Relaxed structures: TiNbVIr

The outermost plane of Ir on both faces of a (110) film of TiNbVIr was replaced by Co, Ru or Pt. The film has 24 atoms in its cell. They relaxed, at the in-plane lattice that an earlier step gave it.

A (110) film of TiNbVIr, about 13 Å thick, relaxed in PBEsol:
24
Lattice="6.1611 0 0 0 4.3566 0 0 0 23.8914" pbc="T T F"
Nb 4.699 0 6.387
Ti 3.045 2.178 6.489
Ir 1.541 0 6.665
V 0.038 2.178 6.656
V 3.096 0 8.649
Ir 4.602 2.178 8.626
Ti 6.134 0 8.719
Nb 1.542 2.178 8.691
Nb 4.598 0 10.846
Ir 1.526 0 10.856
Ti 3.066 2.178 10.865
V 6.16 2.178 10.892
V 3.079 0 12.999
Ti 6.146 0 13.026
Nb 1.518 2.178 13.045
Ir 4.607 2.178 13.035
Nb 4.622 0 15.201
V 0.015 2.178 15.242
Ti 3.054 2.178 15.172
Ir 1.522 0 15.266
V 3.118 0 17.235
Ir 4.622 2.178 17.227
Ti 6.125 0 17.403
Nb 1.619 2.178 17.505

A (110) film of TiNbVIr, about 13 Å thick, relaxed in r2SCAN:
24
Lattice="6.1611 0 0 0 4.3566 0 0 0 23.8914" pbc="T T F"
Nb 4.72 0 6.273
Ti 3.043 2.178 6.401
Ir 1.549 0 6.604
V 0.046 2.178 6.576
V 3.088 0 8.602
Ir 4.6 2.178 8.565
Ti 6.131 0 8.68
Nb 1.541 2.178 8.655
Ir 1.517 0 10.846
Nb 4.593 0 10.826
Ti 3.062 2.178 10.846
V 6.155 2.178 10.884
V 3.075 0 13.008
Ti 6.143 0 13.046
Ir 4.598 2.178 13.045
Nb 1.513 2.178 13.066
Nb 4.621 0 15.237
Ti 3.051 2.178 15.211
Ir 1.52 0 15.326
V 0.008 2.178 15.289
V 3.127 0 17.315
Ir 4.63 2.178 17.288
Ti 6.124 0 17.49
Nb 1.639 2.178 17.618

A (110) film of TiNbVIr, about 13 Å thick, with Co for the outermost Ir, relaxed in PBEsol:
24
Lattice="6.1611 0 0 0 4.3566 0 0 0 24.1179" pbc="T T F"
Nb 4.707 0 6.56
Ti 3.029 2.178 6.645
V 0.032 2.178 6.818
Co 1.558 0 6.913
V 3.088 0 8.744
Ti 6.155 0 8.815
Nb 1.537 2.178 8.798
Ir 4.6 2.178 8.756
Ir 1.525 0 10.974
Nb 4.598 0 10.956
Ti 3.061 2.178 10.979
V 6.158 2.178 11.003
V 3.077 0 13.115
Ti 6.142 0 13.139
Ir 4.605 2.178 13.144
Nb 1.517 2.178 13.162
Nb 4.618 0 15.32
Ti 3.074 2.178 15.303
Ir 1.52 0 15.362
V 0.008 2.178 15.374
Co 4.639 2.178 17.205
V 3.112 0 17.3
Ti 6.109 0 17.473
Nb 1.626 2.178 17.558

A (110) film of TiNbVIr, about 13 Å thick, with Co for the outermost Ir, relaxed in r2SCAN:
24
Lattice="6.1611 0 0 0 4.3566 0 0 0 24.1179" pbc="T T F"
Nb 4.734 0 6.44
Ti 3.024 2.178 6.561
V 0.052 2.178 6.743
Co 1.566 0 6.851
V 3.08 0 8.694
Ir 4.598 2.178 8.692
Ti 6.152 0 8.777
Nb 1.536 2.178 8.763
Nb 4.589 0 10.934
Ir 1.512 0 10.966
Ti 3.054 2.178 10.957
V 6.149 2.178 10.997
V 3.068 0 13.121
Ti 6.134 0 13.161
Nb 1.509 2.178 13.184
Ir 4.593 2.178 13.151
Ti 3.072 2.178 15.34
Ir 1.518 0 15.425
Nb 4.617 0 15.355
V 6.16 2.178 15.424
Co 4.647 2.178 17.267
V 3.133 0 17.375
Ti 6.105 0 17.557
Nb 1.654 2.178 17.678

A (110) film of TiNbVIr, about 13 Å thick, with Ru for the outermost Ir, relaxed in PBEsol:
24
Lattice="6.1611 0 0 0 4.3566 0 0 0 24.1179" pbc="T T F"
Nb 4.696 0 6.509
Ti 3.058 2.178 6.611
Ru 1.56 0 6.779
V 0.053 2.178 6.784
V 3.076 0 8.743
Ir 4.599 2.178 8.744
Ti 6.134 0 8.824
Nb 1.535 2.178 8.811
Ir 1.522 0 10.973
Nb 4.595 0 10.953
Ti 3.063 2.178 10.975
V 6.155 2.178 11.011
V 3.074 0 13.107
Ti 6.143 0 13.143
Ir 4.603 2.178 13.145
Nb 1.515 2.178 13.165
Nb 4.615 0 15.307
Ti 3.054 2.178 15.294
Ir 1.519 0 15.374
V 6.157 2.178 15.375
V 3.134 0 17.334
Ru 4.641 2.178 17.339
Ti 6.139 0 17.507
Nb 1.615 2.178 17.609

A (110) film of TiNbVIr, about 13 Å thick, with Ru for the outermost Ir, relaxed in r2SCAN:
24
Lattice="6.1611 0 0 0 4.3566 0 0 0 24.1179" pbc="T T F"
Nb 4.713 0 6.403
Ti 3.064 2.178 6.527
Ru 1.572 0 6.712
V 0.063 2.178 6.71
V 3.069 0 8.694
Ir 4.597 2.178 8.689
Ti 6.13 0 8.784
Nb 1.532 2.178 8.771
Nb 4.59 0 10.934
Ir 1.512 0 10.963
Ti 3.057 2.178 10.955
V 6.148 2.178 11.002
V 3.067 0 13.116
Ti 6.138 0 13.163
Nb 1.509 2.178 13.183
Ir 4.593 2.178 13.155
Nb 4.613 0 15.347
Ti 3.049 2.178 15.333
Ir 1.516 0 15.429
V 6.15 2.178 15.424
V 3.144 0 17.408
Ru 4.653 2.178 17.406
Ti 6.145 0 17.59
Nb 1.632 2.178 17.715

A (110) film of TiNbVIr, about 13 Å thick, with Pt for the outermost Ir, relaxed in PBEsol:
24
Lattice="6.1611 0 0 0 4.3566 0 0 0 24.1179" pbc="T T F"
Nb 4.681 0 6.559
Ti 3.071 2.178 6.61
Pt 1.536 0 6.705
V 6.118 2.178 6.778
V 3.125 0 8.808
Ti 6.151 0 8.839
Nb 1.547 2.178 8.77
Ir 4.607 2.178 8.765
Ir 1.536 0 10.963
Nb 4.607 0 10.972
V 0.006 2.178 10.987
Ti 3.063 2.178 10.989
V 3.086 0 13.131
Ti 6.144 0 13.129
Nb 1.526 2.178 13.146
Ir 4.616 2.178 13.155
Nb 4.627 0 15.347
V 0.044 2.178 15.31
Ti 3.071 2.178 15.279
Ir 1.526 0 15.353
V 3.038 0 17.34
Pt 4.617 2.178 17.413
Ti 6.151 0 17.508
Nb 1.6 2.178 17.559

A (110) film of TiNbVIr, about 13 Å thick, with Pt for the outermost Ir, relaxed in r2SCAN:
24
Lattice="6.1611 0 0 0 4.3566 0 0 0 24.1179" pbc="T T F"
Nb 4.693 0 6.443
Ti 3.061 2.178 6.52
Pt 1.539 0 6.641
V 6.125 2.178 6.697
Nb 1.55 2.178 8.731
Ir 4.608 2.178 8.703
V 3.121 0 8.765
Ti 6.155 0 8.802
Ir 1.53 0 10.952
Nb 4.604 0 10.952
V 0.002 2.178 10.976
Ti 3.062 2.178 10.972
V 3.082 0 13.142
Ti 6.142 0 13.146
Nb 1.523 2.178 13.166
Ir 4.611 2.178 13.166
Ti 3.074 2.178 15.316
Ir 1.527 0 15.415
Nb 4.63 0 15.386
V 0.04 2.178 15.353
V 3.044 0 17.421
Pt 4.62 2.178 17.477
Ti 6.141 0 17.598
Nb 1.612 2.178 17.675
